Relaxed structures: Ge2SbGaTe5

A uniaxial stress strained Ge2SbGaTe5 along [0001]. Positive strain is tensile. Indices refer to the conventional cell of the ordered crystal (P3m1). The atoms and the rest of the lattice relaxed, so that the only stress is the imposed one.

Ge2SbGaTe5 (P3m1), -1.2% uniaxial strain along [0001], relaxed in rev-vdW-DF2 (VASP):
{"group": "P3m1", "cell": {"a": 4.21, "c": 16.571}, "sites": [["Ga", "1a", 0, 0, 0.6756], ["Ge", "1b", "1/3", "2/3", 0.0988], ["Ge", "1c", "2/3", "1/3", 0.8892], ["Sb", "1a", 0, 0, 0.3255], ["Te", "1a", 0, 0, 0.9949], ["Te", "1b", "1/3", "2/3", 0.4319], ["Te", "1b", "1/3", "2/3", 0.7898], ["Te", "1c", "2/3", "1/3", 0.2011], ["Te", "1c", "2/3", "1/3", 0.593]]}

Ge2SbGaTe5 (P3m1), +1.2% uniaxial strain along [0001], relaxed in rev-vdW-DF2 (VASP):
{"group": "P3m1", "cell": {"a": 4.181, "c": 16.974}, "sites": [["Ga", "1a", 0, 0, 0.6767], ["Ge", "1b", "1/3", "2/3", 0.0982], ["Ge", "1c", "2/3", "1/3", 0.8898], ["Sb", "1a", 0, 0, 0.3231], ["Te", "1a", 0, 0, 0.9959], ["Te", "1b", "1/3", "2/3", 0.4282], ["Te", "1b", "1/3", "2/3", 0.7918], ["Te", "1c", "2/3", "1/3", 0.2007], ["Te", "1c", "2/3", "1/3", 0.5957]]}

Ge2SbGaTe5 (P3m1), +2.4% uniaxial strain along [0001], relaxed in rev-vdW-DF2 (VASP):
{"group": "P3m1", "cell": {"a": 4.17, "c": 17.175}, "sites": [["Ga", "1a", 0, 0, 0.6776], ["Ge", "1b", "1/3", "2/3", 0.0977], ["Ge", "1c", "2/3", "1/3", 0.8901], ["Sb", "1a", 0, 0, 0.3215], ["Te", "1a", 0, 0, 0.9963], ["Te", "1b", "1/3", "2/3", 0.426], ["Te", "1b", "1/3", "2/3", 0.7931], ["Te", "1c", "2/3", "1/3", 0.2001], ["Te", "1c", "2/3", "1/3", 0.5975]]}

Ge2SbGaTe5 (P3m1), +2.4% uniaxial strain along [0001], other dimensions held, relaxed in rev-vdW-DF2 (VASP):
{"group": "P3m1", "cell": {"a": 4.193, "c": 17.175}, "sites": [["Ga", "1a", 0, 0, 0.6782], ["Ge", "1b", "1/3", "2/3", 0.0975], ["Ge", "1c", "2/3", "1/3", 0.8904], ["Sb", "1a", 0, 0, 0.3207], ["Te", "1a", 0, 0, 0.9965], ["Te", "1b", "1/3", "2/3", 0.4246], ["Te", "1b", "1/3", "2/3", 0.7937], ["Te", "1c", "2/3", "1/3", 0.1997], ["Te", "1c", "2/3", "1/3", 0.5986]]}
